Relaxed structures: Mg2In2O5

In Mg2In2O5, every In atom was replaced by Al, Ga or Lu. Each began in the structure of Mg2In2O5, and the atoms and the lattice relaxed within its symmetry.

Mg2Al2O5 (P63/mmc), relaxed in PBEsol (VASP):
{"group": "P6_3/mmc", "cell": {"a": 3.123, "c": 21.792}, "sites": [["Al", "2a", 0, 0, 0], ["Al", "2d", "1/3", "2/3", 0.75], ["Mg", "4f", "1/3", "2/3", 0.1332], ["O", "2c", "1/3", "2/3", 0.25], ["O", "4f", "1/3", "2/3", 0.0423], ["O", "4f", "1/3", "2/3", 0.6632]]}

Mg2Ga2O5 (P63/mmc), relaxed in PBEsol (VASP):
{"group": "P6_3/mmc", "cell": {"a": 3.219, "c": 21.992}, "sites": [["Ga", "2a", 0, 0, 0], ["Ga", "2d", "1/3", "2/3", 0.75], ["Mg", "4f", "1/3", "2/3", 0.1334], ["O", "2c", "1/3", "2/3", 0.25], ["O", "4f", "1/3", "2/3", 0.0435], ["O", "4f", "1/3", "2/3", 0.6603]]}

Mg2Lu2O5 (P63/mmc), relaxed in PBEsol (VASP):
{"group": "P6_3/mmc", "cell": {"a": 3.49, "c": 22.993}, "sites": [["Lu", "2a", 0, 0, 0], ["Lu", "2d", "1/3", "2/3", 0.75], ["Mg", "4f", "1/3", "2/3", 0.1309], ["O", "2c", "1/3", "2/3", 0.25], ["O", "4f", "1/3", "2/3", 0.0455], ["O", "4f", "1/3", "2/3", 0.6541]]}

Mg2Ga2O5 (P63/mmc), held on the lattice of Mg2In2O5, relaxed in r2SCAN (VASP):
{"group": "P6_3/mmc", "cell": {"a": 3.447, "c": 22.651}, "sites": [["Ga", "2a", 0, 0, 0], ["Ga", "2d", "1/3", "2/3", 0.75], ["Mg", "4f", "1/3", "2/3", 0.1364], ["O", "2c", "1/3", "2/3", 0.25], ["O", "4f", "1/3", "2/3", 0.0435], ["O", "4f", "1/3", "2/3", 0.662]]}

Mg2Ga2O5 (P63/mmc), held on the lattice of Mg2In2O5, relaxed in PBEsol (VASP):
{"group": "P6_3/mmc", "cell": {"a": 3.453, "c": 22.609}, "sites": [["Ga", "2a", 0, 0, 0], ["Ga", "2d", "1/3", "2/3", 0.75], ["Mg", "4f", "1/3", "2/3", 0.1366], ["O", "2c", "1/3", "2/3", 0.25], ["O", "4f", "1/3", "2/3", 0.0435], ["O", "4f", "1/3", "2/3", 0.6621]]}
